Relaxed structures: Hf2ZrTiN2

In Hf2ZrTiN2, a fraction x of the Ti atoms was replaced by Cr. Every composition used one cell of 12 atoms with 2 of these sites, and the atoms and the lattice relaxed.

Hf2ZrTiN2 (Amm2), relaxed in HISS:
{"group": "Amm2", "cell": {"a": 3.194, "b": 7.528, "c": 7.29}, "sites": [["Hf", "4d", 0, 0.2061, 0.4989], ["N", "2a", 0, 0, 0.0186], ["N", "2b", 0.5, 0, 0.4884], ["Ti", "2b", 0.5, 0, 0.1974], ["Zr", "2b", 0.5, 0, 0.7977]]}

Hf2ZrTiN2 (Amm2), relaxed in HSE06:
{"group": "Amm2", "cell": {"a": 3.201, "b": 7.543, "c": 7.303}, "sites": [["Hf", "4d", 0, 0.2062, 0.4988], ["N", "2a", 0, 0, 0.0173], ["N", "2b", 0.5, 0, 0.4889], ["Ti", "2b", 0.5, 0, 0.1984], ["Zr", "2b", 0.5, 0, 0.7979]]}

Hf4Zr2TiCrN4 (Imm2), spin-polarized, relaxed in PBEsol:
{"group": "Imm2", "cell": {"a": 6.324, "b": 7.503, "c": 7.13}, "sites": [["Cr", "2b", 0, 0.5, 0.5508], ["Hf", "8e", 0.2494, 0.2921, 0.2524], ["N", "2a", 0, 0, 0.7598], ["N", "2b", 0, 0.5, 0.27], ["N", "4c", 0.245, 0.5, 0.7292], ["Ti", "2a", 0, 0, 0.048], ["Zr", "2a", 0, 0, 0.4509], ["Zr", "2b", 0, 0.5, 0.9526]]}

Hf4Zr2TiCrN4 (Imm2), spin-polarized, relaxed in HISS:
{"group": "Imm2", "cell": {"a": 6.432, "b": 7.463, "c": 7.329}, "sites": [["Cr", "2b", 0, 0.5, 0.5417], ["Hf", "8e", 0.2457, 0.2936, 0.2504], ["N", "2a", 0, 0, 0.7676], ["N", "2b", 0, 0.5, 0.2578], ["N", "4c", 0.2492, 0, 0.2334], ["Ti", "2a", 0, 0, 0.0553], ["Zr", "2a", 0, 0, 0.4585], ["Zr", "2b", 0, 0.5, 0.9507]]}

Hf4Zr2TiCrN4 (Imm2), spin-polarized, relaxed in HSE06:
{"group": "Imm2", "cell": {"a": 6.422, "b": 7.494, "c": 7.313}, "sites": [["Cr", "2b", 0, 0.5, 0.5422], ["Hf", "8e", 0.2467, 0.2938, 0.251], ["N", "2a", 0, 0, 0.7662], ["N", "2b", 0, 0.5, 0.2599], ["N", "4c", 0.2497, 0.5, 0.7324], ["Ti", "2a", 0, 0, 0.0549], ["Zr", "2a", 0, 0, 0.4575], ["Zr", "2b", 0, 0.5, 0.9505]]}

Hf2ZrCrN2 (Amm2), spin-polarized, relaxed in r2SCAN:
{"group": "Amm2", "cell": {"a": 3.202, "b": 7.523, "c": 7.141}, "sites": [["Cr", "2b", 0.5, 0, 0.1982], ["Hf", "4d", 0, 0.2075, 0.4973], ["N", "2a", 0, 0, 0.0246], ["N", "2b", 0.5, 0, 0.4834], ["Zr", "2b", 0.5, 0, 0.7993]]}

Hf2ZrCrN2 (Amm2), spin-polarized, relaxed in PBEsol:
{"group": "Amm2", "cell": {"a": 3.136, "b": 7.539, "c": 6.981}, "sites": [["Cr", "2b", 0.5, 0, 0.2003], ["Hf", "4d", 0, 0.2091, 0.4968], ["N", "2a", 0, 0, 0.0269], ["N", "2b", 0.5, 0, 0.48], ["Zr", "2b", 0.5, 0, 0.7993]]}

Hf2ZrCrN2 (Amm2), spin-polarized, relaxed in HISS (doubtful):
{"group": "Amm2", "cell": {"a": 3.201, "b": 7.486, "c": 7.339}, "sites": [["Cr", "2b", 0.5, 0, 0.1973], ["Hf", "4d", 0, 0.2053, 0.4997], ["N", "2a", 0, 0, 0.0163], ["N", "2b", 0.5, 0, 0.4887], ["Zr", "2b", 0.5, 0, 0.7983]]}

Hf2ZrCrN2 (Amm2), spin-polarized, relaxed in HSE06 (doubtful):
{"group": "Amm2", "cell": {"a": 3.208, "b": 7.515, "c": 7.234}, "sites": [["Cr", "2b", 0.5, 0, 0.1976], ["Hf", "4d", 0, 0.2059, 0.4981], ["N", "2a", 0, 0, 0.0192], ["N", "2b", 0.5, 0, 0.4873], ["Zr", "2b", 0.5, 0, 0.7996]]}
